Relaxed structures: TaVO5

In TaVO5, one Ta atom in 4 was replaced by Ti, Mo or W. All runs used one cell of 28 atoms, in which the atoms and the lattice relaxed.

TaVO5 (P4/n), relaxed in r2SCANh:
{"group": "P4/n", "origin": 2, "cell": {"a": 6.773, "c": 3.982}, "sites": [["O", "2c", 0.25, 0.25, 0.2571], ["O", "8g", 0.0415, 0.745, 0.2361], ["Ta", "2c", 0.25, 0.25, 0.7123], ["V", "2a", 0.25, 0.75, 0]]}

Mo substituting for Ta in TaVO5 (P4/n), 1 in 4, spin-polarized, relaxed in PBEsol:
{"group": "I4", "cell": {"a": 9.558, "c": 8.009}, "sites": [["Mo", "2a", 0, 0, 0.6026], ["O", "2a", 0, 0, 0.3861], ["O", "2a", 0, 0, 0.8709], ["O", "4b", 0, 0.5, 0.1237], ["O", "8c", 0.1415, 0.1431, 0.6325], ["O", "8c", 0.1431, 0.1456, 0.1325], ["O", "8c", 0.144, 0.6481, 0.8693], ["O", "8c", 0.146, 0.6461, 0.3688], ["Ta", "2a", 0, 0, 0.0954], ["Ta", "4b", 0, 0.5, 0.3959], ["V", "8c", 0.249, 0.7508, 0.7484]]}

Mo substituting for Ta in TaVO5 (P4/n), 1 in 4, spin-polarized, relaxed in r2SCAN:
{"group": "I4", "cell": {"a": 9.548, "c": 8.068}, "sites": [["Mo", "2a", 0, 0, 0.6015], ["O", "2a", 0, 0, 0.3883], ["O", "2a", 0, 0, 0.8716], ["O", "4b", 0, 0.5, 0.1221], ["O", "8c", 0.142, 0.1456, 0.6328], ["O", "8c", 0.1422, 0.1464, 0.1327], ["O", "8c", 0.1434, 0.6488, 0.8688], ["O", "8c", 0.1449, 0.6473, 0.3686], ["Ta", "2a", 0, 0, 0.0933], ["Ta", "4b", 0, 0.5, 0.3975], ["V", "8c", 0.2493, 0.7506, 0.7486]]}

W substituting for Ta in TaVO5 (P4/n), 1 in 4, spin-polarized, relaxed in PBEsol:
{"group": "I4", "cell": {"a": 9.573, "c": 7.971}, "sites": [["O", "2a", 0, 0, 0.3835], ["O", "2a", 0, 0, 0.8709], ["O", "4b", 0, 0.5, 0.124], ["O", "8c", 0.1408, 0.1415, 0.6322], ["O", "8c", 0.1439, 0.1451, 0.1322], ["O", "8c", 0.1448, 0.6474, 0.8693], ["O", "8c", 0.1458, 0.3536, 0.869], ["Ta", "2a", 0, 0, 0.0984], ["Ta", "4b", 0, 0.5, 0.3945], ["V", "8c", 0.2493, 0.7506, 0.7486], ["W", "2a", 0, 0, 0.605]]}

W substituting for Ta in TaVO5 (P4/n), 1 in 4, spin-polarized, relaxed in r2SCAN (doubtful):
{"group": "I4", "cell": {"a": 9.559, "c": 8.021}, "sites": [["O", "2a", 0, 0, 0.3851], ["O", "2a", 0, 0, 0.8718], ["O", "4b", 0, 0.5, 0.123], ["O", "8c", 0.1415, 0.8582, 0.6323], ["O", "8c", 0.1444, 0.8552, 0.1319], ["O", "8c", 0.1451, 0.3527, 0.8692], ["O", "8c", 0.1455, 0.6469, 0.8691], ["Ta", "2a", 0, 0, 0.0964], ["Ta", "4b", 0, 0.5, 0.3965], ["V", "8c", 0.2494, 0.2495, 0.7486], ["W", "2a", 0, 0, 0.6036]]}

W substituting for Ta in TaVO5 (P4/n), 1 in 4, spin-polarized, relaxed in r2SCANh:
{"group": "I4", "cell": {"a": 9.53, "c": 8.006}, "sites": [["O", "2a", 0, 0, 0.3857], ["O", "2a", 0, 0, 0.8723], ["O", "4b", 0, 0.5, 0.1224], ["O", "8c", 0.1411, 0.1419, 0.6328], ["O", "8c", 0.1442, 0.1454, 0.1326], ["O", "8c", 0.1451, 0.6476, 0.8687], ["O", "8c", 0.1461, 0.3533, 0.8685], ["Ta", "2a", 0, 0, 0.0965], ["Ta", "4b", 0, 0.5, 0.3963], ["V", "8c", 0.2493, 0.7506, 0.7486], ["W", "2a", 0, 0, 0.6036]]}

W substituting for Ta in TaVO5 (P4/n), 1 in 4, spin-polarized, relaxed in HSE06:
{"group": "I4", "cell": {"a": 9.544, "c": 8.058}, "sites": [["O", "2a", 0, 0, 0.3906], ["O", "2a", 0, 0, 0.8752], ["O", "4b", 0, 0.5, 0.1189], ["O", "8c", 0.1414, 0.8584, 0.6353], ["O", "8c", 0.1445, 0.8552, 0.1344], ["O", "8c", 0.1455, 0.3529, 0.8663], ["O", "8c", 0.1457, 0.6469, 0.8662], ["Ta", "2a", 0, 0, 0.0974], ["Ta", "4b", 0, 0.5, 0.395], ["V", "8c", 0.2494, 0.2495, 0.7485], ["W", "2a", 0, 0, 0.6061]]}
